Relaxed structures: NbP

In NbP, one P atom in 18 was replaced by Si, Se or Sn. All runs used one cell of 36 atoms, in which the atoms and the lattice relaxed.

Si substituting for P in NbP (I41md), 1 in 18, relaxed in PBEsol:
{"group": "Imm2", "cell": {"a": 9.956, "b": 10.005, "c": 11.29}, "sites": [["Nb", "2a", 0, 0, 0.5826], ["Nb", "2b", 0, 0.5, 0.833], ["Nb", "4c", 0.1661, 0.5, 0.0837], ["Nb", "4c", 0.1668, 0, 0.3338], ["Nb", "4d", 0, 0.1661, 0.8338], ["Nb", "4d", 0, 0.331, 0.585], ["Nb", "8e", 0.1669, 0.1666, 0.0833], ["Nb", "8e", 0.169, 0.3305, 0.3331], ["P", "2a", 0, 0, 0.1656], ["P", "4c", 0.1658, 0.5, 0.6644], ["P", "4c", 0.1684, 0, 0.9156], ["P", "4d", 0, 0.167, 0.4156], ["P", "4d", 0, 0.3334, 0.1673], ["P", "8e", 0.1655, 0.334, 0.9161], ["P", "8e", 0.1666, 0.1656, 0.6655], ["Si", "2b", 0, 0.5, 0.4154]]}
